Computed properties of Hf8Ru2CoRh (I4/mmm)

Hf8Ru2CoRh was derived from Zr4RuRh (P4/mmm) by replacing Zr by Hf, then replacing 50% of the Rh by Co in an ordered pattern.

The geometry is from r2SCAN (VASP, 450 eV cutoff) under symmetry constraints. Values from PBEsol (GPAW) and the machine-learned potential MACE-MPA-0 follow a separate relaxation.

Computing times, on virtual CPUs of a shared Intel Xeon server
Method | k-points | One run
r2SCAN (VASP) | 7×7×7 | not given
PBEsol (GPAW) | 7×7×7 | 24 min on 8 CPUs
MVS (VASP) | 7×7×7 | not given
MACE-MPA-0 | n/a | under 1 s on 1 CPU
PBEsol+DMFT (w2dynamics) | 8×8×8 | not given
One run is the wall time to compute the 12-atom cell from scratch, at fixed geometry with those k-points, plus any analysis of its bands, orbitals and charges, which differs between methods. DMFT's k-points and times are for primitive cells, which can have fewer atoms, and one run covers its bands and all the iterations of its loop.

r2SCAN tends to overstate a metal's moments. The density of states is a broadened average over interpolated bands, and can be 20% or more from the value at the Fermi level itself. The spins were started parallel, and another order may lie lower.

The crystal is tetragonal (I4/mmm). Its primitive cell in POSCAR format:
Hf8Ru2CoRh
1.0
-3.2309 3.2309 0
-3.2309 -3.2309 0
3.2309 0 10.5017
Hf Ru Co Rh
8 2 1 1
Direct
0.1734 0.1734 0.3468
0.6734 0.6734 0.3468
0.3266 0.3266 0.6532
0.8266 0.8266 0.6532
0.077 0.577 0.154
0.5762 0.0762 0.1523
0.423 0.923 0.846
0.9238 0.4238 0.8477
0 0 0
0.5 0.5 0
0.25 0.75 0.5
0.75 0.25 0.5

At 0 K, MACE-MPA-0 finds no imaginary vibration in a supercell of 48 atoms.

Formation energy (eV/atom): r2SCAN gives −0.488, PBEsol gives −0.430, MACE-MPA-0 gives −0.452
Spin moment per atom (μB): r2SCAN gives 0.09, PBEsol gives 0.03
Volume per atom (Å³): r2SCAN gives 18.27, PBEsol gives 17.88, MACE-MPA-0 gives 18.49
Bulk modulus (GPa): MACE-MPA-0 gives 152
Density of states within 0.4 eV of E_F (states/eV per atom): r2SCAN gives 0.81, PBEsol gives 0.96

It has no band gap in r2SCAN, and the states at the Fermi level are mainly Hf d and Hf p. Dynamical mean-field theory (PBEsol+DMFT in w2dynamics; U = 7.3 eV and J = 0.88 eV on Co d; U = 4.5 eV and J = 0.67 eV on Rh d; U = 4.7 eV and J = 0.62 eV on Ru d) describes the paramagnet at 600 K. Such results depend on U and J. The paramagnet is a Fermi liquid. It has a mass enhancement of 1.3 and no large unscreened d moment.